Relaxed structures: PuSe

In PuSe, every Pu atom was replaced by Y or Yb. Each began in the structure of PuSe, and the atoms and the lattice relaxed within its symmetry.

PuSe (Pm-3m), spin-polarized, relaxed in optB86b-vdW (VASP):
{"group": "Pm-3m", "cell": {"a": 3.548}, "sites": [["Pu", "1a", 0, 0, 0], ["Se", "1b", 0.5, 0.5, 0.5]]}

PuSe (Pm-3m), spin-polarized, relaxed in MS0 (VASP):
{"group": "Pm-3m", "cell": {"a": 3.537}, "sites": [["Pu", "1a", 0, 0, 0], ["Se", "1b", 0.5, 0.5, 0.5]]}

YSe (Pm-3m), relaxed in PBEsol (our DFT code) (doubtful):
{"group": "Pm-3m", "cell": {"a": 3.499}, "sites": [["Se", "1b", 0.5, 0.5, 0.5], ["Y", "1a", 0, 0, 0]]}

YSe (Pm-3m), relaxed in optB86b-vdW (VASP):
{"group": "Pm-3m", "cell": {"a": 3.527}, "sites": [["Se", "1b", 0.5, 0.5, 0.5], ["Y", "1a", 0, 0, 0]]}

YSe (Pm-3m), relaxed in r2SCAN (our DFT code):
{"group": "Pm-3m", "cell": {"a": 3.546}, "sites": [["Se", "1b", 0.5, 0.5, 0.5], ["Y", "1a", 0, 0, 0]]}

YSe (Pm-3m), relaxed in MS0 (VASP):
{"group": "Pm-3m", "cell": {"a": 3.548}, "sites": [["Se", "1b", 0.5, 0.5, 0.5], ["Y", "1a", 0, 0, 0]]}

YbSe (Pm-3m), relaxed in PBEsol (our DFT code):
{"group": "Pm-3m", "cell": {"a": 3.541}, "sites": [["Se", "1b", 0.5, 0.5, 0.5], ["Yb", "1a", 0, 0, 0]]}

YbSe (Pm-3m), relaxed in optB86b-vdW (VASP):
{"group": "Pm-3m", "cell": {"a": 3.557}, "sites": [["Se", "1b", 0.5, 0.5, 0.5], ["Yb", "1a", 0, 0, 0]]}

YbSe (Pm-3m), relaxed in r2SCAN (our DFT code):
{"group": "Pm-3m", "cell": {"a": 3.597}, "sites": [["Se", "1b", 0.5, 0.5, 0.5], ["Yb", "1a", 0, 0, 0]]}

YbSe (Pm-3m), relaxed in MS0 (VASP):
{"group": "Pm-3m", "cell": {"a": 3.565}, "sites": [["Se", "1b", 0.5, 0.5, 0.5], ["Yb", "1a", 0, 0, 0]]}

YbSe (Pm-3m), relaxed in HSE06 (our DFT code):
{"group": "Pm-3m", "cell": {"a": 3.655}, "sites": [["Se", "1b", 0.5, 0.5, 0.5], ["Yb", "1a", 0, 0, 0]]}

YbSe (Pm-3m), held on the lattice of PuSe, relaxed in PBEsol (our DFT code):
{"group": "Pm-3m", "cell": {"a": 3.516}, "sites": [["Se", "1b", 0.5, 0.5, 0.5], ["Yb", "1a", 0, 0, 0]]}

YbSe (Pm-3m), held on the lattice of PuSe, relaxed in optB86b-vdW (VASP):
{"group": "Pm-3m", "cell": {"a": 3.548}, "sites": [["Se", "1b", 0.5, 0.5, 0.5], ["Yb", "1a", 0, 0, 0]]}

YbSe (Pm-3m), held on the lattice of PuSe, relaxed in r2SCAN (our DFT code):
{"group": "Pm-3m", "cell": {"a": 3.608}, "sites": [["Se", "1b", 0.5, 0.5, 0.5], ["Yb", "1a", 0, 0, 0]]}

YbSe (Pm-3m), held on the lattice of PuSe, relaxed in MS0 (VASP):
{"group": "Pm-3m", "cell": {"a": 3.537}, "sites": [["Se", "1b", 0.5, 0.5, 0.5], ["Yb", "1a", 0, 0, 0]]}
